Orthorhombic Mo2Co3Al from first principles

This crystal was modelled from Ti2Co3Al (Cmmm) by replacing Ti by Mo.

r2SCAN: meta-GGA DFT (VASP), gave the structure
PBEsol: plane-wave DFT (VASP), relaxed for itself
MACE-MPA-0: machine-learned potential, relaxed for itself
SOGGA: plane-wave DFT (VASP), at the r2SCAN geometry

Computing times, on virtual CPUs of a shared Intel Xeon server
Method | k-points | One run
r2SCAN (VASP) | 10×10×13 | 4.2 min on 12 CPUs
PBEsol (VASP) | 10×10×13 | 2.1 min on 2 CPUs
SOGGA (VASP) | 10×10×13 | 3.8 min on 1 CPU
MACE-MPA-0 | n/a | under 1 s on 1 CPU
One run is the wall time to compute the 6-atom cell from scratch, at fixed geometry with those k-points, plus any analysis of its bands, orbitals and charges, which differs between methods.

The properties listed below are for a state with no moment on Co. SOGGA is a GGA for solids, which keeps the gradient expansion to second order. The density of states is a broadened average over interpolated bands, and can be 20% or more from the value at the Fermi level itself.

The crystal is orthorhombic (Cmmm). Its primitive cell in fractional coordinates:
a, b, c = 6.833, 6.833, 2.702 Å; α, β, γ = 90°, 90°, 144.22°
Al 0 0 0
Mo 0.6799 0.3201 0
Mo 0.3201 0.6799 0
Co 0.5 0.5 0.5
Co 0.8541 0.1459 0.5
Co 0.1459 0.8541 0.5

Property | Method and value
Formation energy (eV/atom) | r2SCAN gives 0.016, PBEsol gives −0.127, MACE-MPA-0 gives −0.088
Volume per atom (Å³) | r2SCAN gives 12.30, PBEsol gives 12.16, MACE-MPA-0 gives 12.62
Bulk modulus (GPa) | MACE-MPA-0 gives 228
Density of states at E_F (states/eV per atom) | r2SCAN gives 0.70, PBEsol gives 0.81, SOGGA gives 0.80

It has no band gap in r2SCAN, and the states at the Fermi level are mainly Co d and Mo d.

At 0 K, MACE-MPA-0 finds no imaginary vibration in a supercell of 24 atoms.